Relaxed structures: EuSiSb2

In EuSiSb2, every Si atom was replaced by Ge or Sn. Each began in the structure of EuSiSb2, and the atoms and the lattice relaxed within its symmetry.

EuGeSb2 (P3m1), held on the lattice of EuSiSb2, spin-polarized, relaxed in PBEsol (VASP):
{"group": "P3m1", "cell": {"a": 3.941, "c": 9.208}, "sites": [["Eu", "1b", "1/3", "2/3", 0.5384], ["Ge", "1a", 0, 0, 0.0242], ["Sb", "1a", 0, 0, 0.3057], ["Sb", "1b", "1/3", "2/3", 0.8818]]}
